Relaxed structures: BaAlGe

In strained BaAlGe, one Al atom in 8 was replaced by Zn, Ga or Sn. All runs used one cell of 24 atoms, in which the atoms and the lattice normal to the strained plane relaxed.

BaAlGe (P-6m2), under +2.25% of biaxial strain in the (0001) plane (on the ordered crystal's own axes), relaxed in PBE (VASP):
{"group": "P-6m2", "cell": {"a": 4.482, "c": 5.108}, "sites": [["Al", "1d", "1/3", "2/3", 0.5], ["Ba", "1e", "2/3", "1/3", 0], ["Ge", "1b", 0, 0, 0.5]]}

BaAlGe (P-6m2), under +2.25% of biaxial strain in the (0001) plane (on the ordered crystal's own axes), relaxed in r2SCAN (GPAW):
{"group": "P-6m2", "cell": {"a": 4.482, "c": 5.137}, "sites": [["Al", "1d", "1/3", "2/3", 0.5], ["Ba", "1e", "2/3", "1/3", 0], ["Ge", "1b", 0, 0, 0.5]]}

Zn substituting for Al in BaAlGe (P-6m2), under +2.25% of biaxial strain in the (0001) plane (on the ordered crystal's own axes), 1 in 8, relaxed in PBE (VASP):
{"group": "P-6m2", "cell": {"a": 8.964, "c": 10.174}, "sites": [["Al", "1b", 0, 0, 0.5], ["Al", "3j", 0.5012, 0.0023, 0], ["Al", "3k", 0.5002, 0.0003, 0.5], ["Ba", "2i", "2/3", "1/3", 0.2472], ["Ba", "6n", 0.1664, 0.3327, 0.249], ["Ge", "1c", "1/3", "2/3", 0], ["Ge", "1d", "1/3", "2/3", 0.5], ["Ge", "3j", 0.331, 0.1655, 0], ["Ge", "3k", 0.3332, 0.1666, 0.5], ["Zn", "1a", 0, 0, 0]]}

Ga substituting for Al in BaAlGe (P-6m2), under +2.25% of biaxial strain in the (0001) plane (on the ordered crystal's own axes), 1 in 8, relaxed in PBE (VASP):
{"group": "P-6m2", "cell": {"a": 8.964, "c": 10.2}, "sites": [["Al", "1b", 0, 0, 0.5], ["Al", "3j", 0.0001, 0.5001, 0], ["Al", "3k", 0.0006, 0.5003, 0.5], ["Ba", "2i", "2/3", "1/3", 0.2509], ["Ba", "6n", 0.1658, 0.3317, 0.2492], ["Ga", "1a", 0, 0, 0], ["Ge", "1c", "1/3", "2/3", 0], ["Ge", "1d", "1/3", "2/3", 0.5], ["Ge", "3j", 0.3349, 0.1675, 0], ["Ge", "3k", 0.3331, 0.1665, 0.5]]}

Sn substituting for Al in BaAlGe (P-6m2), under +2.25% of biaxial strain in the (0001) plane (on the ordered crystal's own axes), 1 in 8, relaxed in PBE (VASP):
{"group": "P-6m2", "cell": {"a": 8.964, "c": 10.234}, "sites": [["Al", "1b", 0, 0, 0.5], ["Al", "3j", 0.0029, 0.5015, 0], ["Al", "3k", 0.0014, 0.5007, 0.5], ["Ba", "2i", "2/3", "1/3", 0.2535], ["Ba", "6n", 0.1655, 0.331, 0.2498], ["Ge", "1c", "1/3", "2/3", 0], ["Ge", "1d", "1/3", "2/3", 0.5], ["Ge", "3j", 0.3536, 0.1768, 0], ["Ge", "3k", 0.3325, 0.1662, 0.5], ["Sn", "1a", 0, 0, 0]]}

Sn substituting for Al in BaAlGe (P-6m2), under +2.25% of biaxial strain in the (0001) plane (on the ordered crystal's own axes), 1 in 8, relaxed in r2SCAN (GPAW):
{"group": "P-6m2", "cell": {"a": 8.964, "c": 10.286}, "sites": [["Al", "1b", 0, 0, 0.5], ["Al", "3j", 0.0023, 0.5012, 0], ["Al", "3k", 0.0015, 0.5008, 0.5], ["Ba", "2i", "2/3", "1/3", 0.2531], ["Ba", "6n", 0.1651, 0.3303, 0.2497], ["Ge", "1c", "1/3", "2/3", 0], ["Ge", "1d", "1/3", "2/3", 0.5], ["Ge", "3j", 0.3524, 0.1762, 0], ["Ge", "3k", 0.3325, 0.1662, 0.5], ["Sn", "1a", 0, 0, 0]]}
